Relaxed structures: NdMnGe

Superlattices of NdMnGe and NdReGe were built with (100) interfaces. Each has n planes of Mn and then n of Re, and n was varied. Each stands free: its atoms and lattice relaxed, so the two kinds of layer share one in-plane lattice. The two pure crystals are given unstrained, in the same structure.

NdMnGe (P4/nmm), spin-polarized, not the ground state, relaxed in PBEsol (VASP):
{"group": "P4/nmm", "origin": 2, "cell": {"a": 3.966, "c": 7.255}, "sites": [["Ge", "2c", 0.25, 0.25, 0.1985], ["Mn", "2a", 0.25, 0.75, 0], ["Nd", "2c", 0.25, 0.25, 0.6646]]}

NdMnGe (P4/nmm), spin-polarized, not the ground state, relaxed in r2SCAN (VASP) (doubtful):
{"group": "P4/nmm", "origin": 2, "cell": {"a": 4.28, "c": 7.408}, "sites": [["Ge", "2c", 0.25, 0.25, 0.2094], ["Mn", "2a", 0.25, 0.75, 0], ["Nd", "2c", 0.25, 0.25, 0.6493]]}

NdReGe (P4/nmm), spin-polarized, unstable to distortion according to a learned potential, relaxed in r2SCAN (VASP):
{"group": "P4/nmm", "origin": 2, "cell": {"a": 4.087, "c": 7.542}, "sites": [["Ge", "2c", 0.25, 0.25, 0.2092], ["Nd", "2c", 0.25, 0.25, 0.6668], ["Re", "2a", 0.25, 0.75, 0]]}
